Relaxed structures: NiAuSn8

Biaxial strain was applied to NiAuSn8 in the (001) plane. Positive strain is tensile. Indices refer to the conventional cell of the ordered crystal (C222). The atoms and the rest of the lattice relaxed, so that the only stress is the imposed one.

NiAuSn8 (C222), relaxed in r2SCAN (VASP):
{"group": "C222", "cell": {"a": 6.444, "b": 11.56, "c": 6.474}, "sites": [["Au", "2a", 0, 0, 0], ["Ni", "2c", 0, 0.5, 0.5], ["Sn", "8l", 0.1559, 0.3729, 0.181], ["Sn", "8l", 0.1813, 0.1235, 0.6561]]}

NiAuSn8 (C222), -1% biaxial strain in the (001) plane, relaxed in r2SCAN (VASP):
{"group": "C222", "cell": {"a": 6.379, "b": 11.444, "c": 6.508}, "sites": [["Au", "2a", 0, 0, 0], ["Ni", "2c", 0, 0.5, 0.5], ["Sn", "8l", 0.1547, 0.3723, 0.1812], ["Sn", "8l", 0.1797, 0.1236, 0.6563]]}

NiAuSn8 (C222), -1% biaxial strain in the (001) plane, relaxed in PBEsol (VASP):
{"group": "C222", "cell": {"a": 6.336, "b": 11.313, "c": 6.464}, "sites": [["Au", "2a", 0, 0, 0], ["Ni", "2c", 0, 0.5, 0.5], ["Sn", "8l", 0.1527, 0.3719, 0.182], ["Sn", "8l", 0.1764, 0.1239, 0.658]]}

NiAuSn8 (C222), -2% biaxial strain in the (001) plane, relaxed in r2SCAN (VASP):
{"group": "C222", "cell": {"a": 6.315, "b": 11.328, "c": 6.543}, "sites": [["Au", "2a", 0, 0, 0], ["Ni", "2c", 0, 0.5, 0.5], ["Sn", "8l", 0.1534, 0.3717, 0.1814], ["Sn", "8l", 0.1781, 0.1237, 0.6564]]}

NiAuSn8 (C222), -2% biaxial strain in the (001) plane, relaxed in PBEsol (VASP):
{"group": "C222", "cell": {"a": 6.272, "b": 11.199, "c": 6.503}, "sites": [["Au", "2a", 0, 0, 0], ["Ni", "2c", 0, 0.5, 0.5], ["Sn", "8l", 0.1513, 0.3714, 0.1822], ["Sn", "8l", 0.1748, 0.124, 0.6581]]}

NiAuSn8 (C222), -3% biaxial strain in the (001) plane, relaxed in r2SCAN (VASP):
{"group": "C222", "cell": {"a": 6.25, "b": 11.213, "c": 6.584}, "sites": [["Au", "2a", 0, 0, 0], ["Ni", "2c", 0, 0.5, 0.5], ["Sn", "8l", 0.1519, 0.3712, 0.1814], ["Sn", "8l", 0.1764, 0.1238, 0.6564]]}

NiAuSn8 (C222), -3% biaxial strain in the (001) plane, relaxed in PBEsol (VASP):
{"group": "C222", "cell": {"a": 6.208, "b": 11.084, "c": 6.549}, "sites": [["Au", "2a", 0, 0, 0], ["Ni", "2c", 0, 0.5, 0.5], ["Sn", "8l", 0.1497, 0.3709, 0.1823], ["Sn", "8l", 0.1732, 0.124, 0.658]]}

NiAuSn8 (C222), -3% biaxial strain in the (001) plane, other dimensions held, relaxed in r2SCAN (VASP):
{"group": "C222", "cell": {"a": 6.25, "b": 11.213, "c": 6.473}, "sites": [["Au", "2a", 0, 0, 0], ["Ni", "2c", 0, 0.5, 0.5], ["Sn", "8l", 0.1525, 0.3708, 0.181], ["Sn", "8l", 0.177, 0.1245, 0.6566]]}

NiAuSn8 (C222), -3% biaxial strain in the (001) plane, other dimensions held, relaxed in PBEsol (VASP):
{"group": "C222", "cell": {"a": 6.208, "b": 11.084, "c": 6.428}, "sites": [["Au", "2a", 0, 0, 0], ["Ni", "2c", 0, 0.5, 0.5], ["Sn", "8l", 0.1506, 0.3705, 0.1817], ["Sn", "8l", 0.174, 0.1248, 0.658]]}
